Relaxed structures: Mg2AlGa3O8

In Mg2AlGa3O8, every Ga atom was replaced by Sc or In. Each began in the structure of Mg2AlGa3O8, and the atoms and the lattice relaxed within its symmetry.

Mg2AlIn3O8 (R-3m), held on the lattice of Mg2AlGa3O8, relaxed in r2SCAN:
{"group": "R-3m", "cell": {"a": 5.87, "c": 14.259}, "sites": [["Al", "3a", 0, 0, 0], ["In", "9d", 0, 0.5, 0.5], ["Mg", "6c", 0, 0, 0.3765], ["O", "6c", 0, 0, 0.2476], ["O", "18h", 0.0274, 0.5137, 0.7419]]}

Mg2AlIn3O8 (R-3m), held on the lattice of Mg2AlGa3O8, relaxed in PBEsol:
{"group": "R-3m", "cell": {"a": 5.885, "c": 14.292}, "sites": [["Al", "3a", 0, 0, 0], ["In", "9d", 0, 0.5, 0.5], ["Mg", "6c", 0, 0, 0.3768], ["O", "6c", 0, 0, 0.2476], ["O", "18h", 0.0276, 0.5138, 0.7418]]}
